Computed properties of Ba2As5P (Cm)

This crystal was built from BaP3 (C2/m) by replacing 83.3% of the P by As in an ordered pattern.

The geometry is from HSE06 (VASP, 520 eV cutoff) under symmetry constraints. Single-point runs followed with TPSS (VASP). Values from r2SCAN (VASP) and the machine-learned potential PET-OMat-S follow a separate relaxation.

Computing times, on virtual CPUs of a shared AMD EPYC server
Method | k-points | One run
HSE06 (VASP) | 2×2×3 | 7.5 min on 1 CPU
r2SCAN (VASP) | 4×4×6 | 5.9 min on 1 CPU
TPSS (VASP) | 4×4×6 | 5.2 min on 1 CPU
mBEEF (VASP) | 4×4×6 | 3.9 min on 2 CPUs
B3PW91 (VASP) | 2×2×3 | 98 s on 6 CPUs
PET-OMat-S | n/a | under 1 s on 1 CPU
One run is the wall time to compute the 8-atom cell from scratch, at fixed geometry with those k-points, plus any analysis of its bands, orbitals and charges, which differs between methods. Semilocal runs correct the energies, forces and stresses of HSE06 (VASP) and B3PW91 (VASP) for a coarse k-mesh, and a single run's time leaves them out.

The formation energy's elemental references include orthorhombic P. The HSE06 k-mesh is coarse, which can put its gap about 0.1 eV off.

data_Ba2As5P
_symmetry_space_group_name_H-M 'Cm'
_symmetry_Int_Tables_number 8
_cell_length_a 11.95
_cell_length_b 8.022
_cell_length_c 5.007
_cell_angle_alpha 90
_cell_angle_beta 113.35
_cell_angle_gamma 90
loop_
_atom_site_label
_atom_site_fract_x
_atom_site_fract_y
_atom_site_fract_z
As1 0.5967 0 0.0098
P1 0.4021 0 0.0066
As2 0.4068 0.2369 0.2725
As3 0.0913 0.2576 0.7175
Ba1 0.8297 0 0.6835
Ba2 0.1751 0 0.3202

Property | HSE06 | r2SCAN | PET-OMat-S | TPSS
Band gap (eV) | 1.00 | 0.67 | n/a | 0.45
Formation energy (eV/atom) | −0.741 | −0.781 | −0.603 | n/a
Volume per atom (Å³) | 27.54 | 27.82 | 28.50 | n/a
Bulk modulus (GPa) | 39 | 40 | 35 | n/a
Harmonic-mean electron mass (m_e) | n/a | 0.377 | n/a | 0.350
Harmonic-mean hole mass (m_e) | n/a | 0.56 | n/a | 0.47

In HSE06 the gap is indirect. The hybrid B3PW91 in the program VASP disagrees on the band gap, giving 1.43 eV. PBEsol in the program VASP disagrees on the band gap, giving 0.18 eV.

At 0 K, PBEsol in the program VASP finds no imaginary vibration at the zone centre. Its HSE06 energy of mixing from BaP3 and BaAs3 in the C2/m structure is +6 meV/atom.